Crystal record: ZrW2Si6 (C222)

This crystal was modelled from ZrMo2Si6 (C222; itself made from TiMo2Si6 by substitution) by replacing Mo by W.

We optimised the atoms and lattice with plane-wave r2SCAN in our DFT code, keeping the symmetry. For comparison we relaxed it with the hybrid HSE06 (our DFT code) and PBEsol (our DFT code).

Computing times, on virtual CPUs of a shared AMD EPYC server
Method | k-points | One run
r2SCAN (our DFT code) | 8×8×5 | 79 s on 1 CPU
PBEsol (our DFT code) | 8×8×5 | 37 s on 1 CPU
MS1 (VASP) | 8×8×5 | not given
r2SCAN+rVV10 (our DFT code) | 8×8×5 | 56 s on 1 CPU
HSE06 (our DFT code) | 8×8×5 | 1.8 min on 4 CPUs
One run is the wall time to compute the 9-atom cell from scratch, at fixed geometry with those k-points, plus any analysis of its bands, orbitals and charges, which differs between methods.

The resistivity is only the part that phonons cause in a perfect, ordered crystal, by the Boltzmann equation with harmonic phonons and no thermal expansion. In tests, half of 74 compounds measured 1.1 to 2 times r2SCAN's value, or 1.2 to 2.1 times PBEsol's, in part from their defects. A quarter measured more, carbides often several times as much, and a few about a third less than was computed. Spin-orbit coupling is left out, and can matter with W: in tests with Ta, W, Re, Ir and Pt, leaving it out put the resistivity 4 to 36% low. The mean over directions is the inverse of the mean conductivity, and is near a polycrystal's value. HSE06 tends to make a metal's bands too wide and its moments too large, so a GGA is often nearer to measurement.

Property | r2SCAN | HSE06 | PBEsol
Formation energy (eV/atom) | −0.310 | −0.372 | −0.463
Volume per atom (Å³) | 14.30 | 14.21 | 14.17
Resistivity from phonons at 300 K (mean over directions), in μΩ cm | n/a | n/a | 61.6
Bulk modulus (GPa) | n/a | n/a | 196

It has no band gap in r2SCAN, and the states at the Fermi level are mainly W d and Zr d. It has none in HSE06 either.

At 0 K, r2SCAN finds no imaginary vibration in a supercell of 162 atoms.

The crystal is orthorhombic (C222). Its primitive cell in POSCAR format:
ZrW2Si6
1.0
2.4117 -4.0836 0
2.4117 4.0836 0
0 0 6.5325
Si Zr W
6 1 2
Direct
0.1558 0.8442 0.5
0.1518 0.3202 0.1628
0.6798 0.8482 0.8372
0.8442 0.1558 0.5
0.8482 0.6798 0.1628
0.3202 0.1518 0.8372
0.5 0.5 0.5
0.5 0 0.1683
0 0.5 0.8317